Relaxed structures: Ni4AuAgIn6

In Ni4AuAgIn6, every Au atom was replaced by Cu or Pd. Each began in the structure of Ni4AuAgIn6, and the atoms and the lattice relaxed within its symmetry.

Ni4AuAgIn6 (P2/m), relaxed in PBEsol (VASP):
{"group": "P2/m", "cell": {"a": 5.284, "b": 8.923, "c": 5.39, "beta": 119.07}, "sites": [["Ag", "1c", 0, 0, 0.5], ["Au", "1h", 0.5, 0.5, 0.5], ["In", "1a", 0, 0, 0], ["In", "1b", 0, 0.5, 0], ["In", "4o", 0.3428, 0.2489, 0.687], ["Ni", "1d", 0.5, 0, 0], ["Ni", "1e", 0.5, 0.5, 0], ["Ni", "1f", 0, 0.5, 0.5], ["Ni", "1g", 0.5, 0, 0.5]]}

Ni4AuAgIn6 (P2/m), relaxed in BEEF-vdW (VASP):
{"group": "P2/m", "cell": {"a": 5.42, "b": 9.156, "c": 5.543, "beta": 118.98}, "sites": [["Ag", "1c", 0, 0, 0.5], ["Au", "1h", 0.5, 0.5, 0.5], ["In", "1a", 0, 0, 0], ["In", "1b", 0, 0.5, 0], ["In", "4o", 0.3437, 0.2492, 0.6884], ["Ni", "1d", 0.5, 0, 0], ["Ni", "1e", 0.5, 0.5, 0], ["Ni", "1f", 0, 0.5, 0.5], ["Ni", "1g", 0.5, 0, 0.5]]}

Ni4CuAgIn6 (P2/m), relaxed in PBEsol (VASP):
{"group": "P2/m", "cell": {"a": 5.225, "b": 8.806, "c": 5.298, "beta": 118.84}, "sites": [["Ag", "1g", 0.5, 0, 0.5], ["Cu", "1f", 0, 0.5, 0.5], ["In", "1a", 0, 0, 0], ["In", "1b", 0, 0.5, 0], ["In", "4o", 0.3302, 0.2544, 0.6812], ["Ni", "1c", 0, 0, 0.5], ["Ni", "1d", 0.5, 0, 0], ["Ni", "1e", 0.5, 0.5, 0], ["Ni", "1h", 0.5, 0.5, 0.5]]}

Ni4CuAgIn6 (P2/m), relaxed in BEEF-vdW (VASP):
{"group": "P2/m", "cell": {"a": 5.357, "b": 9.029, "c": 5.439, "beta": 118.57}, "sites": [["Ag", "1g", 0.5, 0, 0.5], ["Cu", "1f", 0, 0.5, 0.5], ["In", "1a", 0, 0, 0], ["In", "1b", 0, 0.5, 0], ["In", "4o", 0.3293, 0.2545, 0.6829], ["Ni", "1c", 0, 0, 0.5], ["Ni", "1d", 0.5, 0, 0], ["Ni", "1e", 0.5, 0.5, 0], ["Ni", "1h", 0.5, 0.5, 0.5]]}

Ni4PdAgIn6 (P2/m), relaxed in PBEsol (VASP):
{"group": "P2/m", "cell": {"a": 5.293, "b": 8.83, "c": 5.329, "beta": 118.81}, "sites": [["Ag", "1g", 0.5, 0, 0.5], ["In", "1a", 0, 0, 0], ["In", "1b", 0, 0.5, 0], ["In", "4o", 0.3328, 0.2527, 0.6834], ["Ni", "1c", 0, 0, 0.5], ["Ni", "1d", 0.5, 0, 0], ["Ni", "1e", 0.5, 0.5, 0], ["Ni", "1h", 0.5, 0.5, 0.5], ["Pd", "1f", 0, 0.5, 0.5]]}

Ni4PdAgIn6 (P2/m), relaxed in BEEF-vdW (VASP):
{"group": "P2/m", "cell": {"a": 5.43, "b": 9.045, "c": 5.471, "beta": 118.57}, "sites": [["Ag", "1g", 0.5, 0, 0.5], ["In", "1a", 0, 0, 0], ["In", "1b", 0, 0.5, 0], ["In", "4o", 0.3319, 0.2531, 0.6848], ["Ni", "1c", 0, 0, 0.5], ["Ni", "1d", 0.5, 0, 0], ["Ni", "1e", 0.5, 0.5, 0], ["Ni", "1h", 0.5, 0.5, 0.5], ["Pd", "1f", 0, 0.5, 0.5]]}
